Relaxed structures: LaScPt2Zn

In LaScPt2Zn, a fraction x of the La atoms was replaced by Pr. Every composition used one cell of 10 atoms with 2 of these sites, and the atoms and the lattice relaxed.

LaScPt2Zn (F222), relaxed in PBEsol (VASP):
{"group": "F222", "cell": {"a": 5.721, "b": 5.731, "c": 12.358}, "sites": [["La", "4a", 0, 0, 0], ["Pt", "8g", 0, 0, 0.3905], ["Sc", "4d", 0.25, 0.25, 0.75], ["Zn", "4c", 0.25, 0.25, 0.25]]}

LaScPt2Zn (F222), relaxed in PBEsol+U (our DFT code):
{"group": "F222", "cell": {"a": 5.724, "b": 5.733, "c": 12.345}, "sites": [["La", "4a", 0, 0, 0], ["Pt", "8g", 0, 0, 0.3902], ["Sc", "4d", 0.25, 0.25, 0.75], ["Zn", "4c", 0.25, 0.25, 0.25]]}

LaScPt2Zn (F222), relaxed in r2SCAN (our DFT code):
{"group": "F222", "cell": {"a": 5.781, "b": 5.789, "c": 12.453}, "sites": [["La", "4a", 0, 0, 0], ["Pt", "8g", 0, 0, 0.3894], ["Sc", "4d", 0.25, 0.25, 0.75], ["Zn", "4c", 0.25, 0.25, 0.25]]}

LaPrSc2Pt4Zn2 (C222), spin-polarized, relaxed in r2SCAN (VASP):
{"group": "C222", "cell": {"a": 5.786, "b": 12.411, "c": 5.776}, "sites": [["La", "2c", 0, 0.5, 0.5], ["Pr", "2a", 0, 0, 0], ["Pt", "4g", 0, 0.3898, 0], ["Pt", "4h", 0, 0.1099, 0.5], ["Sc", "4k", 0.25, 0.25, 0.2493], ["Zn", "4k", 0.25, 0.25, 0.75]]}

PrScPt2Zn (F222), spin-polarized, relaxed in PBEsol (VASP):
{"group": "F222", "cell": {"a": 5.659, "b": 5.662, "c": 12.327}, "sites": [["Pr", "4a", 0, 0, 0], ["Pt", "8g", 0, 0, 0.3917], ["Sc", "4d", 0.25, 0.25, 0.75], ["Zn", "4c", 0.25, 0.25, 0.25]]}

PrScPt2Zn (F222), spin-polarized, relaxed in PBEsol+U (our DFT code):
{"group": "F222", "cell": {"a": 5.69, "b": 5.696, "c": 12.337}, "sites": [["Pr", "4a", 0, 0, 0], ["Pt", "8g", 0, 0, 0.3909], ["Sc", "4d", 0.25, 0.25, 0.75], ["Zn", "4c", 0.25, 0.25, 0.25]]}
